Hexagonal TiNi6Zn from first principles

The starting structure is a calculated one from the Alexandria database (agm003771438).

How was it computed?
The geometry is from PBEsol (our DFT code, 420 eV cutoff) under symmetry constraints. Single-point runs followed with OFR2 (VASP). Values from the machine-learned potential SevenNet-l3i5 follow a separate relaxation.

Computing times, on virtual CPUs of a shared AMD EPYC server
Method | k-points | One run
PBEsol (our DFT code) | 8×8×9 | 70 s on 1 CPU
OFR2 (VASP) | 8×8×9 | not given
r2SCAN (VASP) | 8×8×9 | not given
SevenNet-l3i5 | n/a | under 1 s on 1 CPU
One run is the wall time to compute the 8-atom cell from scratch, at fixed geometry with those k-points, plus any analysis of its bands, orbitals and charges, which differs between methods.

OFR2 is an orbital-free form of r2SCAN, made for metals, which takes the density's Laplacian in place of the kinetic energy density. The density of states is a broadened average over interpolated bands, and can be 20% or more from the value at the Fermi level itself. The spins were started parallel, and another order may lie lower.

Where are the atoms?
data_TiNi6Zn
_symmetry_space_group_name_H-M 'P-6m2'
_symmetry_Int_Tables_number 187
_cell_length_a 5.038
_cell_length_b 5.038
_cell_length_c 4.044
_cell_angle_alpha 90
_cell_angle_beta 90
_cell_angle_gamma 120
loop_
_atom_site_label
_atom_site_fract_x
_atom_site_fract_y
_atom_site_fract_z
Ti1 0.6667 0.3333 0
Ni1 0.1682 0.3365 0
Ni2 0.0081 0.504 0.5
Zn1 0 0 0.5

What does the calculation predict?
Property | PBEsol | SevenNet-l3i5 | OFR2
Formation energy (eV/atom) | −0.277 | −0.317 | n/a
Spin moment per atom (μB) | 0.05 | n/a | 0.08
Volume per atom (Å³) | 11.11 | 11.53 | n/a
Bulk modulus (GPa) | n/a | 194 | n/a
Density of states at E_F (states/eV per atom) | 1.10 | n/a | 0.99

It has no band gap in PBEsol, and the states at the Fermi level are mainly Ni d. The hybrid HSE06 in our DFT code has no result, as its electronic state failed the program's own checks. The hybrid HISS in our DFT code has no result, as its electronic state failed the program's own checks.

What is known of its stability?
At 0 K, SevenNet-l3i5 finds no imaginary vibration in a supercell of 64 atoms.